Relaxed structures: GeN2

In GeN2, every N atom was replaced by P or As. Each began in the structure of GeN2, and the atoms and the lattice relaxed within its symmetry.

GeN2 (Pa-3), relaxed in WC (GPAW):
{"group": "Pa-3", "cell": {"a": 4.691}, "sites": [["Ge", "4a", 0, 0, 0], ["N", "8c", 0.0885, 0.5885, 0.9115]]}

GeN2 (Pa-3), relaxed in MS-PBEl (VASP):
{"group": "Pa-3", "cell": {"a": 4.693}, "sites": [["Ge", "4a", 0, 0, 0], ["N", "8c", 0.0903, 0.5903, 0.9097]]}

GeAs2 (Pa-3), relaxed in WC (GPAW):
{"group": "Pa-3", "cell": {"a": 6.274}, "sites": [["As", "8c", 0.1106, 0.6106, 0.8894], ["Ge", "4a", 0, 0, 0]]}

GeAs2 (Pa-3), relaxed in MS-PBEl (VASP):
{"group": "Pa-3", "cell": {"a": 6.307}, "sites": [["As", "8c", 0.1101, 0.6101, 0.8899], ["Ge", "4a", 0, 0, 0]]}

GeAs2 (Pa-3), relaxed in HSE06 (our DFT code):
{"group": "Pa-3", "cell": {"a": 6.261}, "sites": [["As", "8c", 0.1098, 0.6098, 0.8902], ["Ge", "4a", 0, 0, 0]]}

GeAs2 (Pa-3), relaxed in LDA (CP2K):
{"group": "Pa-3", "cell": {"a": 6.197}, "sites": [["As", "8c", 0.1117, 0.6117, 0.8883], ["Ge", "4a", 0, 0, 0]]}
